Relaxed structures: MoSeTe

In MoSeTe, one Se atom in 8 was replaced by N or Br. All runs used one cell of 24 atoms, in which the atoms and the lattice relaxed.

N substituting for Se in MoSeTe (P-6m2), 1 in 8, spin-polarized, relaxed in rVV10:
{"group": "P3m1", "cell": {"a": 6.894, "c": 13.675}, "sites": [["Mo", "1a", 0, 0, 0.507], ["Mo", "1b", "1/3", "2/3", 0.001], ["Mo", "3d", 0.029, 0.5145, 0.5051], ["Mo", "3d", 0.3324, 0.1662, 0.9997], ["N", "1b", "1/3", "2/3", 0.5707], ["Se", "1b", "1/3", "2/3", 0.3668], ["Se", "3d", 0.3356, 0.1678, 0.3874], ["Se", "3d", 0.3359, 0.1679, 0.6257], ["Te", "1a", 0, 0, 0.1385], ["Te", "1a", 0, 0, 0.8617], ["Te", "3d", 0.0014, 0.5007, 0.8624], ["Te", "3d", 0.5007, 0.0014, 0.1377]]}

Br substituting for Se in MoSeTe (P-6m2), 1 in 8, spin-polarized, relaxed in rVV10:
{"group": "P3m1", "cell": {"a": 6.988, "c": 13.644}, "sites": [["Br", "1b", "1/3", "2/3", 0.6258], ["Mo", "1a", 0, 0, 0.4986], ["Mo", "1b", "1/3", "2/3", 0.0002], ["Mo", "3d", 0.3332, 0.1666, 0.0002], ["Mo", "3d", 0.5051, 0.0102, 0.4991], ["Se", "1b", "1/3", "2/3", 0.3828], ["Se", "3d", 0.3328, 0.1664, 0.6193], ["Se", "3d", 0.3347, 0.1674, 0.3781], ["Te", "1a", 0, 0, 0.137], ["Te", "1a", 0, 0, 0.8635], ["Te", "3d", 0.0001, 0.5001, 0.1369], ["Te", "3d", 0.5001, 0.0003, 0.8638]]}
